Relaxed structures: Ga2S3

In Ga2S3, one Ga atom in 12 (site 1 of 2) was replaced by Cu or Au. All runs used one cell of 30 atoms, in which the atoms and the lattice relaxed.

Cu substituting for Ga (site 1 of 2) in Ga2S3 (P61), 1 in 12, relaxed in HSE06:
30
Lattice="6.4896 0.0122 0.0987 -3.2344 5.6287 -0.1152 0.2771 -0.2139 18.0958" pbc="T T T"
S -1.985 3.55 0.604
S 1.21 5.36 0.672
Ga 1.292 5.514 2.938
Ga 4.469 3.446 2.962
S -0.956 5.4 3.616
S 2.273 3.55 3.716
S 5.527 1.703 3.831
Ga -0.809 5.401 5.902
Ga 2.262 3.667 6.019
S 1.252 1.679 6.725
S 4.46 3.582 6.769
S 1.19 5.414 6.835
Ga 1.33 1.868 9.016
Ga 4.362 3.679 9.068
S -0.911 1.815 9.725
S 2.306 -0.1 9.792
S 2.329 3.617 9.922
Ga -1.039 2.008 12.024
Ga 2.187 -0.093 12.082
S 1.172 1.884 12.728
S 4.353 0.101 12.914
S -1.991 3.796 12.917
Ga 1.014 2.001 14.997
Ga 4.383 0.167 15.259
S 2.228 3.832 15.672
S 5.425 2.009 15.909
S 2.124 0.329 16.169
Cu -0.571 1.379 18.042
Ga 2.65 3.392 18.012
S 1.782 1.199 18.051

Cu substituting for Ga (site 1 of 2) in Ga2S3 (P61), 1 in 12, relaxed in PBEsol:
30
Lattice="6.3711 0.0099 0.0992 -3.1773 5.5297 -0.1059 0.2764 -0.1817 17.9135" pbc="T T T"
S 1.397 1.355 0.043
S -1.907 3.508 0.584
S 1.162 5.324 0.641
Ga 4.416 3.419 2.945
Ga 1.283 5.452 2.908
S -0.965 5.402 3.568
S -0.861 1.692 3.714
S 2.206 3.456 3.651
Ga -0.8 5.34 5.852
Ga 2.224 3.618 5.954
S 1.148 1.67 6.651
S 4.42 3.464 6.679
S 1.205 5.397 6.774
Ga 1.296 1.85 8.937
Ga 4.29 3.629 8.977
S 2.356 -0.087 9.665
S 5.439 1.741 9.731
S 2.257 3.625 9.837
Ga -1.018 1.974 11.928
Ga 2.159 -0.076 11.953
S 1.206 1.928 12.589
S 4.324 0.031 12.783
S -2.008 3.747 12.816
Ga 1.004 1.944 14.86
Ga 4.266 0.144 15.127
S 2.254 3.754 15.525
S 5.282 2.018 15.755
S 2.041 0.244 16.056
Cu -0.55 1.426 17.82
Ga 2.582 3.342 17.851

Cu substituting for Ga (site 1 of 2) in Ga2S3 (P61), 1 in 12, relaxed in r2SCAN:
30
Lattice="6.4426 0.0105 0.0998 -3.2125 5.592 -0.1092 0.2789 -0.192 18.0515" pbc="T T T"
S 1.433 1.403 0.02
S -1.96 3.529 0.602
S 1.211 5.365 0.666
Ga 1.298 5.499 2.93
Ga 4.458 3.442 2.962
S -0.949 5.406 3.603
S -0.909 1.698 3.72
S 2.259 3.525 3.699
Ga -0.802 5.39 5.889
Ga 2.249 3.658 6
S 1.219 1.685 6.707
S 4.445 3.553 6.749
S 1.2 5.419 6.809
Ga 1.315 1.868 8.997
Ga 4.332 3.666 9.047
S -0.918 1.793 9.705
S 2.316 -0.087 9.762
S 2.298 3.628 9.894
Ga -1.032 1.994 12.004
Ga 2.175 -0.088 12.051
S 1.178 1.89 12.708
S 4.338 0.073 12.88
S -2.001 3.776 12.887
Ga 1.012 1.965 14.977
Ga 4.327 0.15 15.225
S 2.225 3.799 15.646
S 5.366 1.999 15.87
S 2.092 0.287 16.163
Cu -0.539 1.438 17.974
Ga 2.615 3.384 17.982

Au substituting for Ga (site 1 of 2) in Ga2S3 (P61), 1 in 12, relaxed in HSE06:
30
Lattice="6.5373 0.0185 0.0603 -3.2528 5.6355 -0.147 0.166 -0.3806 18.2402" pbc="T T T"
Au -0.578 1.117 0.193
S 4.495 3.531 0.696
S 1.008 5.195 0.712
Ga 4.386 3.369 2.941
Ga 1.178 5.409 2.993
S 2.202 3.463 3.741
S -1.063 5.303 3.663
S 5.441 1.623 3.831
Ga -0.896 5.317 5.947
Ga 2.205 3.59 6.047
S 1.197 1.608 6.775
S 4.409 3.519 6.787
S 1.121 5.34 6.846
Ga 1.274 1.819 9.066
Ga 4.327 3.627 9.088
S 2.244 -0.151 9.847
S -0.967 1.776 9.784
S 2.298 3.564 9.953
Ga 2.156 -0.124 12.14
Ga -1.09 1.972 12.087
S 1.127 1.852 12.778
S 4.346 0.066 12.929
S -2.036 3.778 12.962
Ga 0.947 1.967 15.047
Ga 4.402 0.144 15.268
S 2.173 3.789 15.74
S -1.122 1.976 15.856
S 2.119 0.242 16.109
S 1.897 1.033 18.039
Ga 2.59 3.309 18.073

Au substituting for Ga (site 1 of 2) in Ga2S3 (P61), 1 in 12, relaxed in PBEsol:
30
Lattice="6.4257 0.005 0.0743 -3.2091 5.5363 -0.1265 0.2052 -0.2886 18.0342" pbc="T T T"
Au -0.725 1.496 0.045
S -1.961 3.589 0.628
S 1.027 5.168 0.678
Ga 1.203 5.363 2.944
Ga 4.363 3.364 2.96
S -1.042 5.333 3.62
S 2.158 3.386 3.686
S 5.442 1.635 3.835
Ga -0.858 5.277 5.901
Ga 2.192 3.559 5.99
S 1.122 1.611 6.699
S 4.394 3.409 6.707
S 1.155 5.33 6.809
Ga 1.262 1.815 8.985
Ga 4.28 3.58 9.006
S 2.32 -0.124 9.714
S -0.967 1.704 9.688
S 2.25 3.579 9.877
Ga 2.145 -0.103 12.002
Ga -1.055 1.945 11.988
S 1.175 1.895 12.643
S 4.329 -0.009 12.797
S -2.048 3.731 12.858
Ga 0.966 1.913 14.915
Ga 4.297 0.112 15.135
S 2.223 3.717 15.591
S 5.279 2.015 15.716
S 2.058 0.17 16.025
Ga 2.552 3.257 17.915
S 1.832 1.019 17.967

Au substituting for Ga (site 1 of 2) in Ga2S3 (P61), 1 in 12, relaxed in r2SCAN:
30
Lattice="6.4991 0.0055 0.0517 -3.2447 5.6056 -0.1514 0.142 -0.4071 18.2228" pbc="T T T"
Au -0.525 1.007 0.231
S 4.467 3.466 0.696
S 0.952 5.142 0.711
Ga 4.343 3.328 2.933
Ga 1.147 5.358 2.992
S 2.157 3.404 3.727
S -1.093 5.284 3.656
S 5.423 1.594 3.814
Ga -0.918 5.284 5.938
Ga 2.167 3.554 6.031
S 1.144 1.586 6.766
S 4.371 3.459 6.765
S 1.105 5.32 6.819
Ga 1.238 1.801 9.055
Ga 4.281 3.59 9.064
S 2.239 -0.153 9.828
S -0.996 1.743 9.774
S 2.25 3.56 9.924
Ga 2.13 -0.128 12.12
Ga -1.101 1.954 12.077
S 1.118 1.852 12.756
S 4.32 0.027 12.906
S -2.067 3.754 12.939
Ga 0.927 1.927 15.027
Ga 4.36 0.118 15.246
S 2.165 3.743 15.711
S -1.135 1.964 15.84
S 2.079 0.174 16.073
S 1.871 0.988 18.016
Ga 2.555 3.278 18.04
